Relaxed structures: CdSn7O8

One point defect at a time was put into CdSn7O8: O vacancy (site 2 of 5); Sn vacancy (site 3 of 4); H interstitial. The perfect cell has 32 atoms. Its lattice was held, and the atoms relaxed.

CdSn7O8 (Pmm2), relaxed in rVV10:
{"group": "Pmm2", "cell": {"a": 3.916, "b": 15.516, "c": 4.854}, "sites": [["Cd", "1b", 0, 0.5, 0.2412], ["O", "1c", 0.5, 0, 0.995], ["O", "1d", 0.5, 0.5, 0.023], ["O", "2g", 0, 0.1245, 0.9897], ["O", "2g", 0, 0.3695, 0.0005], ["O", "2h", 0.5, 0.2496, 0.9965], ["Sn", "1a", 0, 0, 0.2306], ["Sn", "2g", 0, 0.2481, 0.2352], ["Sn", "2h", 0.5, 0.1251, 0.7528], ["Sn", "2h", 0.5, 0.3784, 0.7803]]}

A neutral O vacancy (site 2 of 5) in CdSn7O8 (Pmm2), 32-atom cell, relaxed in r2SCAN+rVV10:
31
Lattice="-3.7651 0 -4.6972 3.7651 0 -4.6972 0 -15.1737 0" pbc="T T T"
O 0.008 -1.896 -9.366
O 0.003 -9.508 -9.275
Sn 0.004 -15.155 -8.277
Sn 0.003 -11.358 -8.235
Sn 0.01 -3.714 -8.231
Cd -0.002 -7.551 -7.937
Sn 1.749 -5.896 -6.05
Sn -1.77 -5.874 -6.031
Sn -1.906 -1.982 -5.88
Sn 1.908 -1.972 -5.878
Sn -1.865 -13.24 -5.849
Sn 1.867 -13.238 -5.847
Sn -1.906 -9.316 -5.697
Sn 1.909 -9.321 -5.697
O -0.002 -5.511 -4.949
O -2.135 -4.019 -4.824
O 2.084 -3.979 -4.765
O -0.009 -2.094 -4.776
O -1.85 -0.064 -4.753
O 0.003 -13.283 -4.664
O -1.872 -11.357 -4.706
O 1.874 -11.355 -4.703
O 1.85 -0.072 -4.748
O 0 -9.449 -4.622
O -1.949 -7.422 -4.64
O 1.95 -7.429 -4.641
Sn 0.057 -3.908 -3.622
Sn -0.002 -0.03 -3.594
Sn 0 -11.321 -3.538
Cd 0.003 -7.432 -3.444
O -0.001 -13.297 -0.006

A neutral O vacancy (site 2 of 5) in CdSn7O8 (Pmm2), 32-atom cell, relaxed in rVV10:
31
Lattice="-3.9155 0 -4.8538 3.9155 0 -4.8538 0 -15.5164 0" pbc="T T T"
O 0.016 -1.923 -9.686
O 0.006 -9.728 -9.576
Sn 0.008 -15.493 -8.566
Sn 0.011 -3.793 -8.554
Sn 0.006 -11.614 -8.503
Cd 0.001 -7.701 -8.234
Sn 1.82 -6.033 -6.251
Sn -1.855 -6.004 -6.214
Sn -1.986 -2.006 -6.057
Sn 1.985 -1.99 -6.051
Sn -1.939 -13.536 -5.999
Sn 1.942 -13.534 -5.994
Sn -1.984 -9.559 -5.858
Sn 1.994 -9.57 -5.861
O -0.006 -5.623 -5.176
O -2.249 -4.123 -5.009
O -0.021 -2.137 -4.962
O 2.15 -4.044 -4.899
O -1.921 -0.06 -4.887
O 1.92 -0.078 -4.878
O 0.005 -13.588 -4.813
O -1.947 -11.628 -4.815
O 1.952 -11.627 -4.809
O 0 -9.674 -4.765
O -2.014 -7.589 -4.795
O 2.023 -7.597 -4.807
Sn 0.088 -3.986 -3.798
Cd 0.01 -7.606 -3.682
Sn -0.005 -0.028 -3.731
Sn 0 -11.585 -3.649
O -0.002 -13.606 -0.011

A neutral Sn vacancy (site 3 of 4) in CdSn7O8 (Pmm2), 32-atom cell, relaxed in r2SCAN+rVV10:
{"group": "Amm2", "cell": {"a": 15.174, "b": 7.53, "c": 9.394}, "sites": [["Cd", "2b", 0.5, 0, 0.3661], ["Cd", "2b", 0.5, 0, 0.8649], ["O", "4c", 0.1311, 0, 0.5048], ["O", "4c", 0.133, 0, 0.0119], ["O", "4c", 0.3686, 0, 0.9928], ["O", "4c", 0.3708, 0, 0.495], ["O", "4d", 0, 0.2192, 0.534], ["O", "4e", 0.5, 0.2486, 0.9875], ["O", "8f", 0.2517, 0.2474, 0.4979], ["Sn", "2a", 0, 0, 0.4014], ["Sn", "4c", 0.2435, 0, 0.8801], ["Sn", "4c", 0.2478, 0, 0.3796], ["Sn", "8f", 0.1251, 0.2411, 0.1247], ["Sn", "8f", 0.3785, 0.2487, 0.1053]]}

A neutral Sn vacancy (site 3 of 4) in CdSn7O8 (Pmm2), 32-atom cell, relaxed in rVV10:
{"group": "Amm2", "cell": {"a": 15.516, "b": 7.831, "c": 9.708}, "sites": [["Cd", "2b", 0.5, 0, 0.3774], ["Cd", "2b", 0.5, 0, 0.876], ["O", "4c", 0.1316, 0, 0.5049], ["O", "4c", 0.1341, 0, 0.0149], ["O", "4c", 0.3683, 0, 0.9927], ["O", "4c", 0.3705, 0, 0.4967], ["O", "4d", 0, 0.2189, 0.5319], ["O", "4e", 0.5, 0.2488, 0.9843], ["O", "8f", 0.2516, 0.2474, 0.4944], ["Sn", "2a", 0, 0, 0.4041], ["Sn", "4c", 0.2428, 0, 0.882], ["Sn", "4c", 0.2477, 0, 0.3813], ["Sn", "8f", 0.1251, 0.2414, 0.122], ["Sn", "8f", 0.3771, 0.2483, 0.1037]]}

A neutral H interstitial in CdSn7O8 (Pmm2), 32-atom cell, relaxed in r2SCAN+rVV10:
{"group": "Amm2", "cell": {"a": 15.174, "b": 7.53, "c": 9.394}, "sites": [["Cd", "2b", 0.5, 0, 0.3709], ["Cd", "2b", 0.5, 0, 0.8679], ["H", "2b", 0.5, 0, 0.6862], ["O", "4c", 0.1222, 0, 0.003], ["O", "4c", 0.1224, 0, 0.5031], ["O", "4c", 0.3662, 0, 0.5015], ["O", "4c", 0.3662, 0, 0.9922], ["O", "4d", 0, 0.25, 0.5002], ["O", "4e", 0.5, 0.2492, 0.9952], ["O", "8f", 0.2453, 0.2496, 0.9995], ["Sn", "2a", 0, 0, 0.3803], ["Sn", "2a", 0, 0, 0.8803], ["Sn", "4c", 0.2475, 0, 0.8779], ["Sn", "4c", 0.2486, 0, 0.3798], ["Sn", "8f", 0.1252, 0.25, 0.6235], ["Sn", "8f", 0.38, 0.2467, 0.1123]]}

A neutral H interstitial in CdSn7O8 (Pmm2), 32-atom cell, relaxed in rVV10:
{"group": "Amm2", "cell": {"a": 15.516, "b": 7.831, "c": 9.708}, "sites": [["Cd", "2b", 0.5, 0, 0.3896], ["Cd", "2b", 0.5, 0, 0.8744], ["H", "2b", 0.5, 0, 0.6967], ["O", "4c", 0.1219, 0, 0.5026], ["O", "4c", 0.1223, 0, 0.0024], ["O", "4c", 0.3654, 0, 0.9954], ["O", "4c", 0.366, 0, 0.5009], ["O", "4d", 0, 0.2496, 0.9967], ["O", "4e", 0.5, 0.2474, 0.998], ["O", "8f", 0.2446, 0.2495, 0.4951], ["Sn", "2a", 0, 0, 0.3809], ["Sn", "2a", 0, 0, 0.8809], ["Sn", "4c", 0.248, 0, 0.8787], ["Sn", "4c", 0.2482, 0, 0.38], ["Sn", "8f", 0.1251, 0.2499, 0.1183], ["Sn", "8f", 0.3777, 0.2468, 0.1117]]}
